Relaxed structures: Ru2Co4Cu

The amount of Al in Ru2Co4Cu was varied, by putting it in place of one Co atom (site 6 of 8) in cells of 42 and 14 atoms. In each cell the atoms and the lattice relaxed.

Al substituting for Co (site 6 of 8) in Ru2Co4Cu (P3m1), 4.17% Al, spin-polarized, relaxed in r2SCAN:
{"group": "P31m", "cell": {"a": 4.49, "c": 28.758}, "sites": [["Al", "1a", 0, 0, 0.8219], ["Co", "1a", 0, 0, 0.6861], ["Co", "1a", 0, 0, 0.9596], ["Co", "2b", "1/3", "2/3", 0.6857], ["Co", "2b", "1/3", "2/3", 0.8231], ["Co", "2b", "1/3", "2/3", 0.9589], ["Co", "3c", 0, 0.6616, 0.7523], ["Co", "3c", 0, 0.6648, 0.8926], ["Co", "3c", 0, 0.6665, 0.3224], ["Co", "3c", 0, 0.6668, 0.0278], ["Co", "3c", 0, 0.6669, 0.4659], ["Cu", "1a", 0, 0, 0.3939], ["Cu", "1a", 0, 0, 0.5374], ["Cu", "2b", "1/3", "2/3", 0.3939], ["Cu", "2b", "1/3", "2/3", 0.5374], ["Ru", "1a", 0, 0, 0.1004], ["Ru", "1a", 0, 0, 0.2506], ["Ru", "2b", "1/3", "2/3", 0.1003], ["Ru", "2b", "1/3", "2/3", 0.2505], ["Ru", "3c", 0, 0.6667, 0.1752], ["Ru", "3c", 0, 0.6671, 0.614]]}

Al substituting for Co (site 6 of 8) in Ru2Co4Cu (P3m1), 4.17% Al, spin-polarized, relaxed in PBEsol:
{"group": "P31m", "cell": {"a": 4.46, "c": 28.376}, "sites": [["Al", "1a", 0, 0, 0.8218], ["Co", "1a", 0, 0, 0.6849], ["Co", "1a", 0, 0, 0.9592], ["Co", "2b", "1/3", "2/3", 0.6845], ["Co", "2b", "1/3", "2/3", 0.8222], ["Co", "2b", "1/3", "2/3", 0.9596], ["Co", "3c", 0, 0.6608, 0.7518], ["Co", "3c", 0, 0.6616, 0.8921], ["Co", "3c", 0, 0.6667, 0.3233], ["Co", "3c", 0, 0.6667, 0.4658], ["Co", "3c", 0, 0.6669, 0.0273], ["Cu", "1a", 0, 0, 0.3947], ["Cu", "1a", 0, 0, 0.5369], ["Cu", "2b", "1/3", "2/3", 0.3948], ["Cu", "2b", "1/3", "2/3", 0.5369], ["Ru", "1a", 0, 0, 0.1], ["Ru", "1a", 0, 0, 0.2518], ["Ru", "2b", "1/3", "2/3", 0.0999], ["Ru", "2b", "1/3", "2/3", 0.2518], ["Ru", "3c", 0, 0.6667, 0.1759], ["Ru", "3c", 0, 0.6671, 0.6143]]}

Al substituting for Co (site 6 of 8) in Ru2Co4Cu (P3m1), 12.5% Al, spin-polarized, relaxed in r2SCAN (doubtful):
14
Lattice="2.6107 0 0 -1.3054 2.261 0 0 0 28.6675" pbc="T T T"
Co 1.305 0.754 0.801
Ru 0 0 2.882
Ru 1.305 0.754 5.024
Ru 0 0 7.185
Co 1.305 0.754 9.247
Cu 0 0 11.294
Co 1.305 0.754 13.354
Cu 0 0 15.403
Ru 1.305 0.754 17.596
Co 0 0 19.646
Co 1.305 0.754 21.549
Al 0 0 23.577
Co 1.305 0.754 25.608
Co 0 0 27.504

Al substituting for Co (site 6 of 8) in Ru2Co4Cu (P3m1), 12.5% Al, spin-polarized, relaxed in PBEsol:
14
Lattice="2.5969 0 0 -1.2984 2.249 0 0 0 28.1893" pbc="T T T"
Co 1.298 0.75 0.755
Ru 0 0 2.811
Ru 1.298 0.75 4.957
Ru 0 0 7.099
Co 1.298 0.75 9.118
Cu 0 0 11.134
Co 1.298 0.75 13.139
Cu 0 0 15.142
Ru 1.298 0.75 17.321
Co 0 0 19.301
Co 1.298 0.75 21.201
Al 0 0 23.17
Co 1.298 0.75 25.138
Co 0 0 27.036
